Relaxed structures: PdSi

Biaxial strain was applied to PdSi in the (001) plane. Positive strain is tensile. The atoms and the rest of the lattice relaxed, so that the only stress is the imposed one.

PdSi (Pnma), -1.5% biaxial strain in the (001) plane, relaxed in PBE (VASP):
{"group": "Pnma", "cell": {"a": 5.532, "b": 3.421, "c": 6.269}, "sites": [["Pd", "4c", 0.0048, 0.25, 0.81], ["Si", "4c", 0.175, 0.25, 0.4301]]}

PdSi (Pnma), -0.75% biaxial strain in the (001) plane, relaxed in PBE (VASP):
{"group": "Pnma", "cell": {"a": 5.574, "b": 3.447, "c": 6.22}, "sites": [["Pd", "4c", 0.0043, 0.25, 0.8096], ["Si", "4c", 0.1756, 0.25, 0.4286]]}

PdSi (Pnma), +0.75% biaxial strain in the (001) plane, relaxed in PBE (VASP):
{"group": "Pnma", "cell": {"a": 5.658, "b": 3.499, "c": 6.128}, "sites": [["Pd", "4c", 0.0032, 0.25, 0.8089], ["Si", "4c", 0.177, 0.25, 0.4257]]}

PdSi (Pnma), +1.5% biaxial strain in the (001) plane, relaxed in PBE (VASP):
{"group": "Pnma", "cell": {"a": 5.7, "b": 3.525, "c": 6.083}, "sites": [["Pd", "4c", 0.0025, 0.25, 0.8085], ["Si", "4c", 0.1778, 0.25, 0.4242]]}

PdSi (Pnma), +1.5% biaxial strain in the (001) plane, other dimensions held, relaxed in PBE (VASP):
{"group": "Pnma", "cell": {"a": 5.7, "b": 3.525, "c": 6.173}, "sites": [["Pd", "4c", 0.0015, 0.25, 0.8078], ["Si", "4c", 0.1783, 0.25, 0.4256]]}
